Crystal record: TbCo4B4 (P42/nmc)

The starting structure is Materials Project mp-1106036.

Method
VASP relaxed the atoms and the lattice in PBE, with PBE PAW potentials (B, Co, Tb_3), a 520 eV cutoff, Gaussian smearing of 0.1 eV and 5×5×4 k-points along the computed cell's own vectors. The spins are collinear and spin–orbit coupling is left out, so no moment has an orbital part. An atom's moment is the part within a sphere round it, so the atoms' moments needn't add up to the cell's.

Computing times, on virtual CPUs of a shared server
Method | k-points | Work | Runs | Total CPU time
PBE (VASP) | 5×5×4 | 1 cell of 18 atoms, relaxed | 4 | 38 min
A total includes any relaxation, mostly from another method's geometry, and further runs for band edges, spin states, other properties or references, whose cells and meshes can differ.

The 4f electrons of Tb are frozen in the core, as in Tb³⁺, so no computed moment includes theirs. By Hund's rules the free ion has 9 μB, from spin and orbit together, and a crystal's field can lower that. The PBE formation energy is against the pure elements, each relaxed by the same method, and has no fitted corrections. In a test on known compounds, such values lay typically 0.05 eV per atom from measured enthalpies, and over 0.18 in one case of ten. It doesn't show whether the crystal is stable against other compounds.

Structure
The crystal is tetragonal, P42/nmc (No. 137, origin choice 1), with a = 5.008 Å, c = 6.985 Å. These and the sites are of the conventional cell, and the computed one has 18 atoms.

Element | Site | Position | Spin moment in PBE, without the 4f electrons of Tb (μB)
B | 8g | 0.3251, 0, 0.3400 | 0.00
Co | 8g | 0, 0.2459, 0.3645 | 0.00
Tb | 2a | 0, 0, 0 | 0.00

Results
Net spin moment of the 18-atom cell, without the 4f electrons of Tb: PBE gives 0.00 μB
Formation energy: PBE gives −0.499 eV/atom
Volume: PBE gives 9.73 Å³ per atom

In PBE the state given has no atom with a moment of 0.1 μB or more, and no gap or one of under 0.1 eV. Its spins started with sizes of 2.5 μB on Co. The crystal was first relaxed from a start with parallel spins, and two other patterns of signs were then tried at that geometry. Both ended with much the same moments as the first. An order that wasn't tried may lie lower. The relaxation kept the symmetry of the atoms and their starting spins. Any distortions of under 0.02 Å were then averaged out.